Tetragonal PrNi9In2 from first principles

The starting structure is Materials Project mp-1191416.

VASP relaxed the atoms and the lattice in PBE, with PBE PAW potentials (Ni_pv, In_d, Pr_3), a 520 eV cutoff, Gaussian smearing of 0.1 eV and 3×3×6 k-points along the computed cell's own vectors. The spins are collinear and spin–orbit coupling is left out, so no moment has an orbital part. An atom's moment is the part within a sphere round it, so the atoms' moments needn't add up to the cell's.

Computing times, on virtual CPUs of a shared Intel Xeon server
Method | k-points | Work | Runs | Total CPU time
PBE (VASP) | 3×3×6 | 1 cell of 24 atoms, relaxed | 2 | 1.7 h
A total includes any relaxation, mostly from another method's geometry, and further runs for band edges, spin states, other properties or references, whose cells and meshes can differ.

The 4f electrons of Pr are frozen in the core, as in Pr³⁺, so no computed moment includes theirs. By Hund's rules the free ion has 3.2 μB, from spin and orbit together, and a crystal's field can lower that. The PBE formation energy is against the pure elements, each relaxed by the same method, and has no fitted corrections. In a test on known compounds, such values lay typically 0.05 eV per atom from measured enthalpies, and over 0.18 in one case of ten. It doesn't show whether the crystal is stable against other compounds.

The crystal is tetragonal (P4/mbm). Its 24-atom cell in POSCAR format:
PrNi9In2
1.0
8.279 0 0
0 8.279 0
0 0 4.8743
Ni In Pr
18 4 2
Direct
0 0.5 0.5
0.5 0 0.5
0.5659 0.709 0.5
0.4341 0.291 0.5
0.9341 0.209 0.5
0.0659 0.791 0.5
0.709 0.4341 0.5
0.291 0.5659 0.5
0.209 0.0659 0.5
0.791 0.9341 0.5
0.3241 0.8241 0.7501
0.6759 0.1759 0.7501
0.1759 0.3241 0.7501
0.8241 0.6759 0.7501
0.6759 0.1759 0.2499
0.3241 0.8241 0.2499
0.8241 0.6759 0.2499
0.1759 0.3241 0.2499
0.1242 0.6242 0
0.8758 0.3758 0
0.3758 0.1242 0
0.6242 0.8758 0
0.5 0.5 0
0 0 0

Spin moments in μB, without the 4f electrons of Pr, in the same order of atoms:
PBE: 0.14 0.14 0.23 0.23 0.23 0.23 0.23 0.23 0.23 0.23 0.17 0.17 0.17 0.17 0.17 0.17 0.17 0.17 −0.01 −0.01 −0.01 −0.01 −0.02 −0.02

Net spin moment of the 24-atom cell, without the 4f electrons of Pr: PBE gives 3.19 μB
Formation energy: PBE gives −0.201 eV/atom
Volume: PBE gives 13.92 Å³ per atom

In PBE the state given has parallel spins, and no gap or one of under 0.1 eV. Its spins started with sizes of 1.5 μB on Ni. The crystal was relaxed from a start with parallel spins. No other order was tried, so the true one is left open. The relaxation kept the symmetry of the atoms and their starting spins. Any distortions of under 0.02 Å were then averaged out.